Computed properties of Ge2Pb9C (P3m1)

Ge2Pb9C was modelled from Ge2Si9C (P3m1; itself made from Si by substitution) by replacing Si by Pb.

Method
PBEsol: plane-wave DFT (VASP), gave the structure
PET-MAD-S 1.6: machine-learned potential, relaxed for itself
r2SCAN+rVV10: meta-GGA DFT (VASP), at the PBEsol geometry

Computing times, on virtual CPUs of a shared server
Method | k-points | One run
PBEsol (VASP) | 9×9×2 | 3.7 min on 8 CPUs
r2SCAN+rVV10 (VASP) | 9×9×2 | 54 min on 2 CPUs
PET-MAD-S 1.6 | n/a | under 1 s on 1 CPU
One run is the wall time to compute the 12-atom cell from scratch, at fixed geometry with those k-points, plus any analysis of its bands, orbitals and charges, which differs between methods.

A machine-learned potential finds that this structure, once disturbed, distorts and gains at least 105 meV per atom. The density of states is a broadened average over interpolated bands, and can be 20% or more from the value at the Fermi level itself. The formation energy's elemental references include diamond-cubic C.

Structure
Trigonal, P3m1 (No. 156), with a = 4.486 Å, c = 23.308 Å
C 1a (0, 0, 0.2435)
Pb 1a (0, 0, 0.8740), 1c (2/3, 1/3, 0.9335), 1b (1/3, 2/3, 0.7186), 1c (2/3, 1/3, 0.5298), 1b (1/3, 2/3, 0.5896), 1a (0, 0, 0.3394), 1c (2/3, 1/3, 0.4026), 1b (1/3, 2/3, 0.2212), 1b (1/3, 2/3, 0.0898)
Ge 1a (0, 0, 0.7577), 1c (2/3, 1/3, 0.0503)

Stability
At 0 K, PET-MAD-S 1.6 finds it unstable, with imaginary vibration in a supercell of 48 atoms (down to 29i cm⁻¹). In PBEsol it is unstable against its elements.

Properties
Formation energy (eV/atom): PBEsol gives 0.616, PET-MAD-S 1.6 gives 0.532
Volume per atom (Å³): PBEsol gives 33.85, PET-MAD-S 1.6 gives 34.36
Bulk modulus (GPa): PET-MAD-S 1.6 gives 36
Density of states within 0.4 eV of E_F (states/eV per atom): PBEsol gives 0.37, r2SCAN+rVV10 gives 0.32

It has no band gap in PBEsol, and the states at the Fermi level are mainly Pb p.